Crystal record: Ge2Si7C (Imm2)

The starting structure is that of Si (Fd-3m), with 1/5 of the Si replaced by Ge and 1/10 of the Si replaced by C in one ordered arrangement.

We optimised the atoms and lattice with plane-wave r2SCAN in our DFT code, keeping the symmetry. For comparison we relaxed it with PBEsol (our DFT code) and the machine-learned potential PET-MAD-S 1.6+D3(BJ).

Computing times, on virtual CPUs of a shared AMD EPYC server
Method | k-points | One run
r2SCAN (our DFT code) | 7×7×7 | 91 s on 1 CPU
r2SCAN (VASP) | 7×7×7 | not given
PBEsol (our DFT code) | 7×7×7 | 76 s on 1 CPU
r2SCAN+rVV10 (our DFT code) | 7×7×7 | 46 s on 1 CPU
HSE06 (our DFT code) | 3×3×3 | 54 s on 1 CPU
HISS (our DFT code) | 3×3×3 | 63 s on 1 CPU
PET-MAD-S 1.6+D3(BJ) | n/a | under 1 s on 1 CPU
One run is the wall time to compute the 10-atom cell from scratch, at fixed geometry with those k-points, plus any analysis of its bands, orbitals and charges, which differs between methods. Semilocal runs correct the energies, forces and stresses of HSE06 (our DFT code) and HISS (our DFT code) for a coarse k-mesh, and a single run's time leaves them out.

The formation energy's elemental references include diamond-cubic C. The hardness isn't simulated, but is estimated as 0.151 times the shear modulus, by Teter's empirical rule. In tests on known covalent crystals, that was typically within 20% of the measured hardness, and at times 50% off. It leaves out the hardening of real samples by alloying, dopants and other defects.

data_Ge2Si7C
_symmetry_space_group_name_H-M 'Imm2'
_symmetry_Int_Tables_number 44
_cell_length_a 3.716
_cell_length_b 3.754
_cell_length_c 26.513
_cell_angle_alpha 90
_cell_angle_beta 90
_cell_angle_gamma 90
loop_
_atom_site_label
_atom_site_fract_x
_atom_site_fract_y
_atom_site_fract_z
C1 0.5 0 0.4539
Si1 0 0.5 0.1456
Si2 0 0 0.0934
Si3 0 0 0.698
Si4 0 0.5 0.3578
Si5 0 0 0.3064
Si6 0.5 0 0.0411
Si7 0 0 0.4893
Ge1 0.5 0 0.2519
Ge2 0 0 0.9126

At 0 K, PBEsol finds no imaginary vibration at the zone centre. In r2SCAN it is unstable against its elements.

Property | r2SCAN | PBEsol | PET-MAD-S 1.6+D3(BJ)
Formation energy (eV/atom) | 0.207 | 0.206 | 0.195
Bulk modulus (GPa) | n/a | 99 | 99
Vickers hardness estimate (GPa) | n/a | 9.0 | 9.6
Shear modulus (GPa) | n/a | 60 | 64